Relaxed structures: In3N2As

In In3N2As, one N atom in 8 (site 1 of 2) was replaced by C, P or S. All runs used one cell of 24 atoms, in which the atoms and the lattice relaxed.

In3N2As (P3m1), relaxed in r2SCAN:
{"group": "P3m1", "cell": {"a": 3.744, "c": 9.528}, "sites": [["As", "1a", 0, 0, 0.24], ["In", "1a", 0, 0, 0.9614], ["In", "1b", "1/3", "2/3", 0.378], ["In", "1c", "2/3", "1/3", 0.669], ["N", "1b", "1/3", "2/3", 0.6042], ["N", "1c", "2/3", "1/3", 0.8973]]}

In3N2As (P3m1), relaxed in r2SCAN+D3(BJ)-ATM:
{"group": "P3m1", "cell": {"a": 3.734, "c": 9.492}, "sites": [["As", "1a", 0, 0, 0.2398], ["In", "1a", 0, 0, 0.9617], ["In", "1b", "1/3", "2/3", 0.6689], ["In", "1c", "2/3", "1/3", 0.3777], ["N", "1b", "1/3", "2/3", 0.8976], ["N", "1c", "2/3", "1/3", 0.6043]]}

In3N2As (P3m1), relaxed in HSE06:
{"group": "P3m1", "cell": {"a": 3.733, "c": 9.52}, "sites": [["As", "1a", 0, 0, 0.76], ["In", "1a", 0, 0, 0.0386], ["In", "1b", "1/3", "2/3", 0.3308], ["In", "1c", "2/3", "1/3", 0.6216], ["N", "1b", "1/3", "2/3", 0.103], ["N", "1c", "2/3", "1/3", 0.396]]}

In3N2As (P3m1), relaxed in HSEsol:
{"group": "P3m1", "cell": {"a": 3.697, "c": 9.446}, "sites": [["As", "1a", 0, 0, 0.7606], ["In", "1a", 0, 0, 0.0387], ["In", "1b", "1/3", "2/3", 0.3308], ["In", "1c", "2/3", "1/3", 0.6214], ["N", "1b", "1/3", "2/3", 0.1028], ["N", "1c", "2/3", "1/3", 0.3958]]}

C substituting for N (site 1 of 2) in In3N2As (P3m1), 1 in 8, relaxed in r2SCAN:
{"group": "P3m1", "cell": {"a": 7.445, "c": 9.621}, "sites": [["As", "1c", "2/3", "1/3", 0.7581], ["As", "3d", 0.1669, 0.3337, 0.7641], ["C", "1a", 0, 0, 0.3965], ["In", "1a", 0, 0, 0.6196], ["In", "1b", "1/3", "2/3", 0.3316], ["In", "1c", "2/3", "1/3", 0.0375], ["In", "3d", 0.0018, 0.5009, 0.6177], ["In", "3d", 0.1666, 0.3332, 0.0412], ["In", "3d", 0.3293, 0.1646, 0.3307], ["N", "1b", "1/3", "2/3", 0.1052], ["N", "3d", 0.3363, 0.1681, 0.1013], ["N", "3d", 0.5002, 0.0004, 0.3955]]}

C substituting for N (site 1 of 2) in In3N2As (P3m1), 1 in 8, relaxed in PBEsol:
{"group": "P3m1", "cell": {"a": 7.397, "c": 9.634}, "sites": [["As", "1c", "2/3", "1/3", 0.7592], ["As", "3d", 0.1669, 0.3338, 0.765], ["C", "1a", 0, 0, 0.3965], ["In", "1a", 0, 0, 0.6182], ["In", "1b", "1/3", "2/3", 0.3314], ["In", "1c", "2/3", "1/3", 0.0386], ["In", "3d", 0.0018, 0.5009, 0.6162], ["In", "3d", 0.1666, 0.3333, 0.042], ["In", "3d", 0.3291, 0.1646, 0.3305], ["N", "1b", "1/3", "2/3", 0.1055], ["N", "3d", 0.3361, 0.168, 0.1017], ["N", "3d", 0.5003, 0.0006, 0.3949]]}

C substituting for N (site 1 of 2) in In3N2As (P3m1), 1 in 8, relaxed in r2SCAN+D3(BJ)-ATM:
{"group": "P3m1", "cell": {"a": 7.42, "c": 9.596}, "sites": [["As", "1c", "2/3", "1/3", 0.7584], ["As", "3d", 0.1669, 0.3337, 0.7645], ["C", "1a", 0, 0, 0.3965], ["In", "1a", 0, 0, 0.6196], ["In", "1b", "1/3", "2/3", 0.3316], ["In", "1c", "2/3", "1/3", 0.0373], ["In", "3d", 0.0019, 0.5009, 0.6177], ["In", "3d", 0.1666, 0.3332, 0.0412], ["In", "3d", 0.3294, 0.1647, 0.3306], ["N", "1b", "1/3", "2/3", 0.1052], ["N", "3d", 0.3363, 0.1681, 0.1012], ["N", "3d", 0.5002, 0.0004, 0.3953]]}

C substituting for N (site 1 of 2) in In3N2As (P3m1), 1 in 8, relaxed in HSE06:
{"group": "P3m1", "cell": {"a": 7.422, "c": 9.611}, "sites": [["As", "1c", "2/3", "1/3", 0.7581], ["As", "3d", 0.1669, 0.3337, 0.7641], ["C", "1a", 0, 0, 0.3966], ["In", "1a", 0, 0, 0.6193], ["In", "1b", "1/3", "2/3", 0.3315], ["In", "1c", "2/3", "1/3", 0.0376], ["In", "3d", 0.0017, 0.5009, 0.6174], ["In", "3d", 0.1666, 0.3332, 0.0411], ["In", "3d", 0.3291, 0.1645, 0.3307], ["N", "1b", "1/3", "2/3", 0.1055], ["N", "3d", 0.3363, 0.1681, 0.1015], ["N", "3d", 0.5001, 0.0002, 0.3957]]}

C substituting for N (site 1 of 2) in In3N2As (P3m1), 1 in 8, relaxed in HSEsol:
{"group": "P3m1", "cell": {"a": 7.353, "c": 9.535}, "sites": [["As", "1c", "2/3", "1/3", 0.7585], ["As", "3d", 0.1669, 0.3337, 0.7647], ["C", "1a", 0, 0, 0.3964], ["In", "1a", 0, 0, 0.6192], ["In", "1b", "1/3", "2/3", 0.3316], ["In", "1c", "2/3", "1/3", 0.0373], ["In", "3d", 0.0019, 0.5009, 0.6172], ["In", "3d", 0.1666, 0.3332, 0.0413], ["In", "3d", 0.3294, 0.1647, 0.3305], ["N", "1b", "1/3", "2/3", 0.1054], ["N", "3d", 0.3363, 0.1682, 0.1013], ["N", "3d", 0.5001, 0.0003, 0.3954]]}

P substituting for N (site 1 of 2) in In3N2As (P3m1), 1 in 8, relaxed in r2SCAN:
{"group": "P3m1", "cell": {"a": 7.609, "c": 9.625}, "sites": [["As", "1c", "2/3", "1/3", 0.7486], ["As", "3d", 0.1765, 0.3531, 0.7658], ["In", "1a", 0, 0, 0.6698], ["In", "1b", "1/3", "2/3", 0.3313], ["In", "1c", "2/3", "1/3", 0.0254], ["In", "3d", 0.0002, 0.5001, 0.6178], ["In", "3d", 0.1681, 0.3363, 0.0412], ["In", "3d", 0.3595, 0.1797, 0.322], ["N", "1b", "1/3", "2/3", 0.1072], ["N", "3d", 0.339, 0.1695, 0.0956], ["N", "3d", 0.5, 0, 0.3935], ["P", "1a", 0, 0, 0.4105]]}

P substituting for N (site 1 of 2) in In3N2As (P3m1), 1 in 8, relaxed in PBEsol:
{"group": "P3m1", "cell": {"a": 7.559, "c": 9.633}, "sites": [["As", "1c", "2/3", "1/3", 0.7502], ["As", "3d", 0.1786, 0.3572, 0.7666], ["In", "1a", 0, 0, 0.6729], ["In", "1b", "1/3", "2/3", 0.3309], ["In", "1c", "2/3", "1/3", 0.0271], ["In", "3d", 0.1682, 0.3364, 0.0415], ["In", "3d", 0.3582, 0.1791, 0.3214], ["In", "3d", 0.5006, 0.0012, 0.6153], ["N", "1b", "1/3", "2/3", 0.1073], ["N", "3d", 0.0001, 0.5, 0.3924], ["N", "3d", 0.3382, 0.1691, 0.0954], ["P", "1a", 0, 0, 0.4139]]}

P substituting for N (site 1 of 2) in In3N2As (P3m1), 1 in 8, relaxed in r2SCAN+D3(BJ)-ATM:
{"group": "P3m1", "cell": {"a": 7.581, "c": 9.599}, "sites": [["As", "1c", "2/3", "1/3", 0.7488], ["As", "3d", 0.1767, 0.3535, 0.7662], ["In", "1a", 0, 0, 0.6703], ["In", "1b", "1/3", "2/3", 0.3314], ["In", "1c", "2/3", "1/3", 0.0252], ["In", "3d", 0.0003, 0.5001, 0.6176], ["In", "3d", 0.1681, 0.3363, 0.0412], ["In", "3d", 0.3594, 0.1797, 0.3218], ["N", "1b", "1/3", "2/3", 0.1072], ["N", "3d", 0.0002, 0.5001, 0.3933], ["N", "3d", 0.3389, 0.1694, 0.0953], ["P", "1a", 0, 0, 0.4109]]}

P substituting for N (site 1 of 2) in In3N2As (P3m1), 1 in 8, relaxed in HSE06:
{"group": "P3m1", "cell": {"a": 7.593, "c": 9.603}, "sites": [["As", "1c", "2/3", "1/3", 0.7487], ["As", "3d", 0.1767, 0.3534, 0.7654], ["In", "1a", 0, 0, 0.6705], ["In", "1b", "1/3", "2/3", 0.3311], ["In", "1c", "2/3", "1/3", 0.0253], ["In", "3d", 0.1682, 0.3365, 0.0406], ["In", "3d", 0.3593, 0.1796, 0.322], ["In", "3d", 0.5001, 0.0003, 0.6178], ["N", "1b", "1/3", "2/3", 0.1075], ["N", "3d", 0.339, 0.1695, 0.0959], ["N", "3d", 0.5001, 0.0003, 0.3937], ["P", "1a", 0, 0, 0.4108]]}

P substituting for N (site 1 of 2) in In3N2As (P3m1), 1 in 8, relaxed in HSEsol:
{"group": "P3m1", "cell": {"a": 7.518, "c": 9.531}, "sites": [["As", "1c", "2/3", "1/3", 0.7489], ["As", "3d", 0.1772, 0.3544, 0.7662], ["In", "1a", 0, 0, 0.6713], ["In", "1b", "1/3", "2/3", 0.3313], ["In", "1c", "2/3", "1/3", 0.0251], ["In", "3d", 0.1682, 0.3365, 0.0409], ["In", "3d", 0.3593, 0.1797, 0.3218], ["In", "3d", 0.5001, 0.0001, 0.6172], ["N", "1b", "1/3", "2/3", 0.1075], ["N", "3d", 0, 0.5, 0.3932], ["N", "3d", 0.3387, 0.1694, 0.0955], ["P", "1a", 0, 0, 0.4116]]}

S substituting for N (site 1 of 2) in In3N2As (P3m1), 1 in 8, relaxed in r2SCAN:
{"group": "P3m1", "cell": {"a": 7.671, "c": 9.568}, "sites": [["As", "1c", "2/3", "1/3", 0.7492], ["As", "3d", 0.1773, 0.3545, 0.7627], ["In", "1a", 0, 0, 0.6799], ["In", "1b", "1/3", "2/3", 0.3312], ["In", "1c", "2/3", "1/3", 0.0255], ["In", "3d", 0.1685, 0.337, 0.04], ["In", "3d", 0.37, 0.185, 0.3201], ["In", "3d", 0.5009, 0.0018, 0.6204], ["N", "1b", "1/3", "2/3", 0.1056], ["N", "3d", 0.0002, 0.5001, 0.3938], ["N", "3d", 0.3356, 0.1678, 0.0959], ["S", "1a", 0, 0, 0.4095]]}

S substituting for N (site 1 of 2) in In3N2As (P3m1), 1 in 8, relaxed in PBEsol:
{"group": "P3m1", "cell": {"a": 7.607, "c": 9.602}, "sites": [["As", "1c", "2/3", "1/3", 0.7515], ["As", "3d", 0.1794, 0.3589, 0.7641], ["In", "1a", 0, 0, 0.6812], ["In", "1b", "1/3", "2/3", 0.3308], ["In", "1c", "2/3", "1/3", 0.028], ["In", "3d", 0.1684, 0.3369, 0.0412], ["In", "3d", 0.369, 0.1845, 0.3193], ["In", "3d", 0.5016, 0.0032, 0.6169], ["N", "1b", "1/3", "2/3", 0.1055], ["N", "3d", 0.0008, 0.5004, 0.3929], ["N", "3d", 0.3349, 0.1675, 0.0957], ["S", "1a", 0, 0, 0.4126]]}

S substituting for N (site 1 of 2) in In3N2As (P3m1), 1 in 8, relaxed in r2SCAN+D3(BJ)-ATM:
{"group": "P3m1", "cell": {"a": 7.64, "c": 9.547}, "sites": [["As", "1c", "2/3", "1/3", 0.7497], ["As", "3d", 0.1774, 0.3549, 0.7632], ["In", "1a", 0, 0, 0.6798], ["In", "1b", "1/3", "2/3", 0.3313], ["In", "1c", "2/3", "1/3", 0.0257], ["In", "3d", 0.1685, 0.3369, 0.0402], ["In", "3d", 0.37, 0.185, 0.32], ["In", "3d", 0.5009, 0.0017, 0.62], ["N", "1b", "1/3", "2/3", 0.1055], ["N", "3d", 0.0006, 0.5003, 0.3936], ["N", "3d", 0.3354, 0.1677, 0.0957], ["S", "1a", 0, 0, 0.4098]]}

S substituting for N (site 1 of 2) in In3N2As (P3m1), 1 in 8, relaxed in HSE06:
{"group": "P3m1", "cell": {"a": 7.66, "c": 9.541}, "sites": [["As", "1c", "2/3", "1/3", 0.7491], ["As", "3d", 0.1772, 0.3543, 0.7622], ["In", "1a", 0, 0, 0.6799], ["In", "1b", "1/3", "2/3", 0.3311], ["In", "1c", "2/3", "1/3", 0.0254], ["In", "3d", 0.1685, 0.3371, 0.0394], ["In", "3d", 0.37, 0.185, 0.3203], ["In", "3d", 0.501, 0.0021, 0.6208], ["N", "1b", "1/3", "2/3", 0.1059], ["N", "3d", 0.3357, 0.1678, 0.0964], ["N", "3d", 0.5002, 0.0003, 0.3941], ["S", "1a", 0, 0, 0.4093]]}

S substituting for N (site 1 of 2) in In3N2As (P3m1), 1 in 8, relaxed in HSEsol:
{"group": "P3m1", "cell": {"a": 7.581, "c": 9.47}, "sites": [["As", "1c", "2/3", "1/3", 0.7495], ["As", "3d", 0.1775, 0.3551, 0.763], ["In", "1a", 0, 0, 0.6799], ["In", "1b", "1/3", "2/3", 0.3313], ["In", "1c", "2/3", "1/3", 0.0256], ["In", "3d", 0.1685, 0.3371, 0.0397], ["In", "3d", 0.3698, 0.1849, 0.3202], ["In", "3d", 0.5009, 0.0019, 0.6201], ["N", "1b", "1/3", "2/3", 0.1059], ["N", "3d", 0.0004, 0.5002, 0.3936], ["N", "3d", 0.3354, 0.1677, 0.0961], ["S", "1a", 0, 0, 0.4097]]}
